Relaxed structures: Ca4BiTe2I

One point defect at a time was put into Ca4BiTe2I: I-on-Ca antisite (next to 2 Bi, 2 I and 2 Te); H interstitial; Li interstitial. The perfect cell has 32 atoms. Its lattice was held, and the atoms relaxed.

Ca4BiTe2I (I4/mmm), relaxed in PBEsol:
{"group": "I4/mmm", "cell": {"a": 6.332, "c": 12.82}, "sites": [["Bi", "2a", 0, 0, 0], ["Ca", "4c", 0, 0.5, 0], ["Ca", "4e", 0, 0, 0.2378], ["I", "2b", 0, 0, 0.5], ["Te", "4d", 0, 0.5, 0.25]]}

A neutral I-on-Ca antisite (next to 2 Bi, 2 I and 2 Te) in Ca4BiTe2I (I4/mmm), 32-atom cell, spin-polarized, relaxed in PBEsol:
32
Lattice="6.3316 -6.3316 0 6.3316 6.3316 0 -6.3316 0 12.8204" pbc="T T T"
I 5.56 -2.244 0.021
Ca 5.87 3.548 0
Ca 6.414 -0.14 3.053
Ca 0.076 -0.007 3.064
Ca 3.286 -3.235 3.221
Te 3.264 -0.075 3.17
Te 9.572 -0.071 3.203
Te 6.351 3.132 3.167
Ca 3.19 3.095 3.342
Te 6.434 -3.257 3.523
Bi 3.218 -3.237 6.348
Ca 6.384 3.106 6.267
I 0.072 -0.059 6.42
Ca 3.238 -0.071 6.397
I 6.404 -0.058 6.381
Ca 3.237 6.261 6.404
Bi 3.219 3.095 6.453
Ca 0.05 3.107 6.551
Te 0.092 -3.245 9.303
Ca 3.182 -3.232 9.462
Te -3.071 -0.072 9.634
Te 3.238 -0.068 9.596
Te 0.011 3.141 9.646
Ca 3.276 3.099 9.577
Ca 0.08 -0.125 9.734
Ca 6.404 0.001 9.739
Bi 0.079 -6.04 12.812
I 2.872 -3.2 12.813
Ca -3.11 -0.121 12.812
Ca 3.366 -0.047 12.81
Bi 0.292 0.439 12.805
I 2.423 2.907 12.802

A neutral H interstitial in Ca4BiTe2I (I4/mmm), 32-atom cell, relaxed in PBEsol:
33
Lattice="6.3316 -6.3316 0 6.3316 6.3316 0 -6.3316 0 12.8204" pbc="T T T"
Ca 6.295 -3.198 0.029
Ca 3.134 -0.037 0.029
Bi 6.302 -0.03 0.033
Ca 9.466 -0.021 0.039
Ca 6.31 3.134 0.039
I 9.469 3.137 0.021
Bi 6.299 6.299 0.038
Ca -0.054 -0.054 3.097
Ca 6.285 -0.046 3.092
Te 6.289 -3.216 3.244
Te 3.115 -0.043 3.244
Ca 3.087 3.087 3.205
Te 9.447 -0.067 3.282
Te 6.265 3.115 3.282
Ca 3.12 -3.211 3.368
Bi 3.293 3.293 6.288
Bi 3.222 -3.109 6.425
Ca 3.125 0.009 6.442
Ca 0.009 3.125 6.442
Ca 3.106 -6.196 6.486
Ca 0.136 -3.225 6.486
I -0.053 -0.053 6.451
I 6.299 -0.032 6.451
H 2.151 2.151 7.318
Ca 3.162 -3.169 9.481
Ca 3.154 3.154 9.463
Te -0.017 -3.18 9.642
Te -3.18 -0.017 9.642
Te 3.157 0.002 9.63
Te 0.002 3.157 9.63
Ca -0.009 -0.009 9.792
Ca 6.316 -0.015 9.801
I 3.138 -3.194 12.782

A neutral Li interstitial in Ca4BiTe2I (I4/mmm), 32-atom cell, relaxed in PBEsol:
33
Lattice="6.3316 -6.3316 0 6.3316 6.3316 0 -6.3316 0 12.8204" pbc="T T T"
I 3.161 -3.17 0.027
Ca 6.339 -3.191 -0.001
Ca 3.14 0.007 -0.001
Ca 9.474 -0.007 0.023
Ca 6.325 3.143 0.023
Bi 6.313 -0.018 0.065
Ca -0.012 -0.012 3.03
Ca 6.334 0.002 3.093
Te 6.319 -3.177 3.156
Te 3.155 -0.013 3.156
Te 9.497 -0.025 3.227
Te 6.307 3.166 3.227
Ca 3.141 -3.191 3.34
Ca 3.15 3.15 3.364
Ca 6.224 -3.06 6.246
Ca 3.271 -0.108 6.246
Bi 3.128 -3.204 6.4
Ca -0.014 -3.15 6.41
Ca -3.15 -0.014 6.41
I 0.03 0.03 6.434
I 6.37 0.038 6.424
Bi 3.131 3.131 6.458
Li 1.593 1.593 8.073
Ca 3.199 -3.133 9.452
Te 0.063 -3.188 9.614
Te 3.134 0.046 9.581
Te -3.188 0.063 9.614
Te 0.046 3.134 9.581
Ca 3.332 3.332 9.601
Ca 6.326 -0.006 9.746
Ca -0.099 -0.099 9.899
I 3.167 -3.164 12.804
Bi 6.302 -0.03 12.79
